Computed properties of Sr2CoSbO6 (I4/m)

This crystal was derived from Sr2CoBiO6 (I4/m) by replacing Bi by Sb.

We optimised the atoms and lattice with plane-wave PBEsol in our DFT code, keeping the symmetry. For comparison we relaxed it with the machine-learned potential PET-OMat-S and r2SCAN (VASP).

Computing times, on virtual CPUs of a shared AMD EPYC server
Method | k-points | One run
PBEsol (our DFT code) | 7×7×7 | 49 s on 1 CPU
r2SCAN (VASP) | 7×7×7 | not given
r2SCAN-L (VASP) | 7×7×7 | not given
HSE06 (VASP) | 6×6×6 | not given
PET-OMat-S | n/a | under 1 s on 1 CPU
One run is the wall time to compute the 10-atom cell from scratch, at fixed geometry with those k-points, plus any analysis of its bands, orbitals and charges, which differs between methods. HSE06 (VASP) takes its exact exchange from every second k-point along each axis.

Spin-orbit coupling is left out of the properties listed below, though the crystal holds Sb. Bulk Sr2CoSbO6 was computed with parallel spins. At its relaxed geometry under PBEsol, the lower of two antiparallel starts ends about 85 meV per magnetic atom lower, so the moment, gap and stability given are not the ground state's. A review of the runs doubts the band gap, spin moment per atom and formation energy from HSE06 (VASP), as the run may have ended in a false, metastable or unconverged electronic or spin state.

data_Sr2CoSbO6
_symmetry_space_group_name_H-M 'I4/m'
_symmetry_Int_Tables_number 87
_cell_length_a 5.524
_cell_length_b 5.524
_cell_length_c 7.96
_cell_angle_alpha 90
_cell_angle_beta 90
_cell_angle_gamma 90
loop_
_atom_site_label
_atom_site_fract_x
_atom_site_fract_y
_atom_site_fract_z
O1 0 0 0.2506
O2 0.2921 0.2101 0
Co1 0 0 0.5
Sr1 0 0.5 0.25
Sb1 0 0 0

At 0 K, PBEsol finds a vibration that is very soft or unstable.

Band gap (eV): PBEsol gives 0.00, r2SCAN gives 0.59
Formation energy (eV/atom): PBEsol gives −1.992
Spin moment per atom (μB): PBEsol gives 0.32, r2SCAN gives 0.40
Volume per atom (Å³): PBEsol gives 12.15, PET-OMat-S gives 12.74

It has no band gap in PBEsol, and the states at the Fermi level are mainly Co d. The hybrid HSE06 in the program VASP disagrees on the spin moment per atom, giving 0.00 μB. LDA in the program VASP disagrees on the spin moment per atom, giving 0.03 μB. The hybrid HSE06 in our DFT code has no result, as its electronic state failed the program's own checks. The hybrid HISS in our DFT code has no result, as its electronic state failed the program's own checks.